Relaxed structures: CuSbS2

Films of CuSbS2 with (100) faces were cut to different thicknesses. Each has the bulk's composition, and bare surfaces. The in-plane lattice was held at the bulk's, and all atoms relaxed.

The (100) surface of CuSbS2 (Pnma), 6.0 Å film, relaxed in r2SCAN:
16
Lattice="3.7915 0 0 0 14.562 0 0 0 17.5495" pbc="T T F"
S 2.844 10.126 6.536
S 0.948 13.252 6.555
Sb 0.948 8.527 7.179
Sb 2.844 0.284 7.536
S 0.948 2.277 7.451
Cu 0.948 4.445 7.77
Cu 2.844 11.937 7.87
S 2.844 5.671 7.976
S 0.948 8.891 9.574
Cu 0.948 2.625 9.68
Cu 2.844 10.117 9.78
Sb 0.948 14.278 10.013
S 2.844 12.285 10.099
Sb 2.844 6.035 10.371
S 2.844 1.31 10.994
S 0.948 4.436 11.013

The (100) surface of CuSbS2 (Pnma), 6.0 Å film, relaxed in r2SCAN+rVV10:
16
Lattice="3.7723 0 0 0 14.4091 0 0 0 17.5495" pbc="T T F"
S 2.829 9.985 6.541
S 0.943 13.079 6.574
Sb 0.943 8.371 7.158
S 0.943 2.272 7.447
Sb 2.829 0.286 7.544
Cu 0.943 4.432 7.796
Cu 2.829 11.797 7.87
S 2.829 5.667 7.991
S 0.943 8.743 9.559
Cu 0.943 2.612 9.679
Cu 2.829 9.978 9.753
Sb 0.943 14.123 10.006
S 2.829 12.137 10.103
Sb 2.829 6.038 10.391
S 2.829 1.33 10.975
S 0.943 4.424 11.008

The (100) surface of CuSbS2 (Pnma), 9.0 Å film, relaxed in r2SCAN:
24
Lattice="3.7915 0 0 0 14.562 0 0 0 20.5556" pbc="T T F"
S 2.844 10.19 6.344
S 0.948 13.517 6.635
Sb 0.948 8.617 6.996
Cu 2.844 12.112 7.472
Sb 2.844 0.409 7.849
S 0.948 2.297 7.78
Cu 0.948 4.48 7.75
S 2.844 5.715 7.762
S 0.948 8.829 9.424
S 2.844 11.945 9.722
Cu 0.948 2.496 10.065
Sb 2.844 6.309 10.121
Sb 0.948 13.59 10.435
Cu 2.844 9.777 10.49
S 0.948 4.664 10.834
S 2.844 1.548 11.132
Sb 0.948 7.69 12.707
S 2.844 9.578 12.776
Cu 2.844 11.761 12.805
S 0.948 12.996 12.793
Cu 0.948 4.831 13.084
Sb 2.844 1.336 13.559
S 2.844 6.236 13.92
S 0.948 2.909 14.211

The (100) surface of CuSbS2 (Pnma), 9.0 Å film, relaxed in r2SCAN+rVV10:
24
Lattice="3.7723 0 0 0 14.4091 0 0 0 20.5556" pbc="T T F"
S 2.829 10.04 6.363
S 0.943 13.354 6.618
Sb 0.943 8.466 7.02
Cu 2.829 11.964 7.475
Sb 2.829 0.402 7.83
S 0.943 2.29 7.753
Cu 0.943 4.467 7.798
S 2.829 5.708 7.801
S 0.943 8.715 9.454
S 2.829 11.825 9.718
Cu 0.943 2.48 10.035
Sb 2.829 6.292 10.169
Sb 0.943 13.496 10.387
Cu 2.829 9.685 10.52
S 0.943 4.621 10.837
S 2.829 1.511 11.101
Sb 0.943 7.606 12.725
S 2.829 9.495 12.802
Cu 2.829 11.672 12.758
S 0.943 12.913 12.754
Cu 0.943 4.76 13.08
Sb 2.829 1.262 13.536
S 2.829 6.15 13.938
S 0.943 2.836 14.193

The (100) surface of CuSbS2 (Pnma), 12.0 Å film, relaxed in r2SCAN:
32
Lattice="3.7915 0 0 0 14.562 0 0 0 23.5617" pbc="T T F"
S 2.844 10.038 6.337
S 0.948 13.485 6.476
Sb 0.948 8.47 7.008
Cu 2.844 12.066 7.3
Sb 2.844 0.372 7.718
S 0.948 2.267 7.694
Cu 0.948 4.438 7.904
S 2.844 5.682 7.969
S 0.948 8.75 9.44
S 2.844 11.903 9.564
Cu 0.948 2.567 9.989
Sb 2.844 6.318 10.309
Cu 2.844 9.76 10.289
Sb 0.948 13.52 10.253
S 2.844 1.528 10.934
S 0.948 4.683 10.996
S 2.844 9.879 12.566
S 0.948 13.034 12.627
Sb 2.844 1.042 13.308
Cu 0.948 4.802 13.272
Sb 0.948 8.244 13.253
Cu 2.844 11.995 13.573
S 0.948 2.659 13.998
S 2.844 5.812 14.122
S 0.948 8.881 15.593
Cu 2.844 10.124 15.658
Sb 0.948 14.19 15.844
S 2.844 12.295 15.868
Cu 0.948 2.496 16.262
Sb 2.844 6.092 16.554
S 2.844 1.077 17.085
S 0.948 4.524 17.224

The (100) surface of CuSbS2 (Pnma), 12.0 Å film, relaxed in r2SCAN+rVV10:
32
Lattice="3.7723 0 0 0 14.4091 0 0 0 23.5617" pbc="T T F"
S 2.829 9.901 6.361
S 0.943 13.329 6.482
Sb 0.943 8.323 7.021
Cu 2.829 11.922 7.322
Sb 2.829 0.367 7.728
S 0.943 2.262 7.698
Cu 0.943 4.425 7.947
S 2.829 5.673 8.005
S 0.943 8.633 9.457
S 2.829 11.783 9.577
Cu 0.943 2.545 9.99
Sb 0.943 13.414 10.244
Cu 2.829 9.652 10.299
Sb 2.829 6.3 10.355
S 2.829 1.49 10.936
S 0.943 4.639 10.997
S 2.829 9.77 12.565
S 0.943 12.919 12.626
Sb 0.943 8.11 13.207
Sb 2.829 0.996 13.317
Cu 0.943 4.757 13.262
Cu 2.829 11.864 13.571
S 0.943 2.626 13.985
S 2.829 5.776 14.105
S 0.943 8.736 15.557
Cu 2.829 9.985 15.614
Sb 0.943 14.042 15.834
S 2.829 12.147 15.864
Cu 0.943 2.487 16.24
Sb 2.829 6.086 16.541
S 2.829 1.08 17.08
S 0.943 4.508 17.201

The (100) surface of CuSbS2 (Pnma), 15.0 Å film, relaxed in r2SCAN:
40
Lattice="3.7915 0 0 0 14.562 0 0 0 26.5678" pbc="T T F"
S 2.844 10.098 6.307
S 0.948 13.521 6.479
Sb 0.948 8.522 6.959
Cu 2.844 12.098 7.318
Sb 2.844 0.407 7.713
S 0.948 2.299 7.728
Cu 0.948 4.474 7.846
S 2.844 5.711 7.907
S 0.948 8.787 9.387
S 2.844 11.967 9.58
Cu 0.948 2.541 10.023
Cu 2.844 9.788 10.229
Sb 0.948 13.617 10.228
Sb 2.844 6.313 10.254
S 0.948 4.675 10.948
S 2.844 1.502 11.004
S 2.844 9.92 12.507
S 0.948 13.141 12.625
Cu 0.948 4.761 13.221
Sb 0.948 8.306 13.173
Cu 2.844 12.042 13.347
Sb 2.844 1.025 13.395
S 2.844 5.86 13.943
S 0.948 2.639 14.061
S 0.948 8.783 15.564
S 2.844 11.956 15.62
Cu 0.948 2.507 16.339
Sb 2.844 6.336 16.339
Sb 0.948 13.594 16.313
Cu 2.844 9.822 16.544
S 0.948 4.686 16.988
S 2.844 1.506 17.181
Cu 2.844 11.755 18.722
S 0.948 12.992 18.661
S 2.844 9.58 18.839
Sb 0.948 7.688 18.855
Cu 0.948 4.817 19.25
Sb 2.844 1.241 19.609
S 2.844 6.24 20.089
S 0.948 2.817 20.261

The (100) surface of CuSbS2 (Pnma), 15.0 Å film, relaxed in r2SCAN+rVV10:
40
Lattice="3.7723 0 0 0 14.4091 0 0 0 26.5678" pbc="T T F"
S 2.829 9.952 6.339
S 0.943 13.36 6.491
Sb 0.943 8.368 6.983
Cu 2.829 11.949 7.342
Sb 2.829 0.4 7.727
S 0.943 2.292 7.739
Cu 0.943 4.46 7.909
S 2.829 5.702 7.96
S 0.943 8.667 9.416
S 2.829 11.841 9.597
Cu 0.943 2.525 10.031
Sb 0.943 13.506 10.219
Sb 2.829 6.3 10.316
Cu 2.829 9.677 10.25
S 2.829 1.474 11.01
S 0.943 4.638 10.965
S 2.829 9.811 12.516
S 0.943 13.023 12.619
Cu 0.943 4.716 13.228
Sb 0.943 8.185 13.161
Cu 2.829 11.921 13.339
Sb 2.829 0.981 13.407
S 2.829 5.818 13.949
S 0.943 2.606 14.052
S 0.943 8.678 15.558
S 2.829 11.843 15.603
Cu 0.943 2.473 16.318
Sb 2.829 6.301 16.349
Sb 0.943 13.505 16.252
Cu 2.829 9.73 16.537
S 0.943 4.637 16.971
S 2.829 1.462 17.152
S 0.943 12.906 18.608
Cu 2.829 11.664 18.659
Sb 0.943 7.604 18.84
S 2.829 9.496 18.829
Cu 0.943 4.745 19.226
Sb 2.829 1.163 19.584
S 2.829 6.156 20.077
S 0.943 2.747 20.229
